Orthorhombic MnFe4Pt3Pd4 from first principles

This crystal was derived from MnFe4Pt3Ni4 (Pmmm; itself made from Fe3Pt by substitution) by replacing Ni by Pd.

r2SCAN: meta-GGA DFT (our DFT code), gave the structure
HSE06: hybrid DFT (our DFT code), relaxed for itself
PBEsol: plane-wave DFT (our DFT code), relaxed for itself

Computing times, on virtual CPUs of a shared AMD EPYC server
Method | k-points | One run
r2SCAN (our DFT code) | 9×9×3 | 2.1 min on 2 CPUs
PBEsol (our DFT code) | 9×9×3 | 2.4 min on 1 CPU
rMS-RPBEl (VASP) | 9×9×3 | not given
r2SCAN (our DFT code, second run) | 9×9×3 | 71 s on 2 CPUs
HSE06 (our DFT code) | 9×9×3 | 85 s on 16 CPUs
One run is the wall time to compute the 12-atom cell from scratch, at fixed geometry with those k-points, plus any analysis of its bands, orbitals and charges, which differs between methods.

r2SCAN tends to overstate a metal's moments. The formation energy's elemental references include antiferromagnetic fcc Mn. HSE06 tends to make a metal's bands too wide and its moments too large, so a GGA is often nearer to measurement. Bulk MnFe4Pt3Pd4 was computed with parallel spins. At its relaxed geometry under PBEsol, the lower of two antiparallel starts ends about 35 meV per magnetic atom lower, so the moment, gap and stability given are not the ground state's.

Property | Method and value
Formation energy (eV/atom) | r2SCAN gives −0.277, HSE06 gives −0.487, PBEsol gives −0.118
Spin moment per atom (μB) | r2SCAN gives 1.65, HSE06 gives 1.72, PBEsol gives 1.49
Volume per atom (Å³) | r2SCAN gives 14.27, HSE06 gives 14.61, PBEsol gives 13.71
Bulk modulus (GPa) | r2SCAN gives 190, PBEsol gives 197

It has no band gap in r2SCAN. It has none in HSE06 either.

At 0 K, PBEsol finds no imaginary vibration at the zone centre.

data_MnFe4Pt3Pd4
_symmetry_space_group_name_H-M 'Pmmm'
_symmetry_Int_Tables_number 47
_cell_length_a 3.734
_cell_length_b 3.954
_cell_length_c 11.595
_cell_angle_alpha 90
_cell_angle_beta 90
_cell_angle_gamma 90
loop_
_atom_site_label
_atom_site_fract_x
_atom_site_fract_y
_atom_site_fract_z
Mn1 0.5 0.5 0
Fe1 0.5 0 0.1756
Fe2 0 0.5 0.5
Fe3 0.5 0 0.5
Pd1 0 0.5 0.1671
Pd2 0.5 0.5 0.3417
Pt1 0 0 0
Pt2 0 0 0.3398